Computed properties of W3VS4Te4 (P3m1)

W3VS4Te4 was derived from W3MoS4Te4 (P3m1; itself made from WTe2 by substitution) by replacing Mo by Nb, then replacing Nb by V.

PBE+D3(BJ): plane-wave DFT (GPAW), gave the structure

Computing times, on virtual CPUs of a shared server
Method | k-points | One run
PBE+D3(BJ) (GPAW) | 12×12×2 | 5.8 min on 8 CPUs
One run is the wall time to compute the 12-atom cell from scratch, at fixed geometry with those k-points, plus any analysis of its bands, orbitals and charges, which differs between methods.

The density of states is a broadened average over interpolated bands, and can be 20% or more from the value at the Fermi level itself. The formation energy's elemental references include the S8 molecule. The spins were started parallel, and another order may lie lower.

data_W3VS4Te4
_symmetry_space_group_name_H-M 'P3m1'
_symmetry_Int_Tables_number 156
_cell_length_a 3.32
_cell_length_b 3.32
_cell_length_c 25.422
_cell_angle_alpha 90
_cell_angle_beta 90
_cell_angle_gamma 120
loop_
_atom_site_label
_atom_site_fract_x
_atom_site_fract_y
_atom_site_fract_z
S1 0.6667 0.3333 0.4368
S2 0.3333 0.6667 0.1871
S3 0.6667 0.3333 0.94
S4 0.3333 0.6667 0.6882
V1 0.6667 0.3333 0.1345
Te1 0.3333 0.6667 0.0602
Te2 0.6667 0.3333 0.3028
Te3 0.3333 0.6667 0.5542
Te4 0.6667 0.3333 0.8061
W1 0.3333 0.6667 0.3785
W2 0.6667 0.3333 0.6298
W3 0.3333 0.6667 0.8817

Method | Formation energy (eV/atom) | Spin moment per atom (μB) | Volume per atom (Å³) | Density of states within 0.4 eV of E_F (states/eV per atom)
PBE+D3(BJ) | −0.518 | 0.06 | 20.22 | 0.20

It has no band gap in PBE+D3(BJ), and the states at the Fermi level are mainly V d.